Relaxed structures: HfZrO4

In HfZrO4, every Hf atom was replaced by Ti or Ge. Each began in the structure of HfZrO4, and the atoms and the lattice relaxed within its symmetry.

TiZrO4 (P21/m), unstable to distortion according to a learned potential, relaxed in PBE (GPAW):
{"group": "P2_1/m", "cell": {"a": 5.353, "b": 3.444, "c": 7.427, "beta": 103.2}, "sites": [["O", "2e", 0.063, 0.75, 0.862], ["O", "2e", 0.1149, 0.75, 0.3597], ["O", "2e", 0.4075, 0.25, 0.604], ["O", "2e", 0.4381, 0.25, 0.1254], ["Ti", "2e", 0.2772, 0.25, 0.3345], ["Zr", "2e", 0.2544, 0.25, 0.8309]]}

GeZrO4 (P21/m), held on the lattice of HfZrO4, relaxed in PBE (GPAW):
{"group": "P2_1/m", "cell": {"a": 5.247, "b": 3.609, "c": 7.216, "beta": 90.04}, "sites": [["Ge", "2e", 0.2498, 0.25, 0.3271], ["O", "2e", 0.0271, 0.75, 0.8638], ["O", "2e", 0.1438, 0.75, 0.3153], ["O", "2e", 0.3281, 0.25, 0.5727], ["O", "2e", 0.4886, 0.25, 0.1457], ["Zr", "2e", 0.2278, 0.25, 0.8333]]}
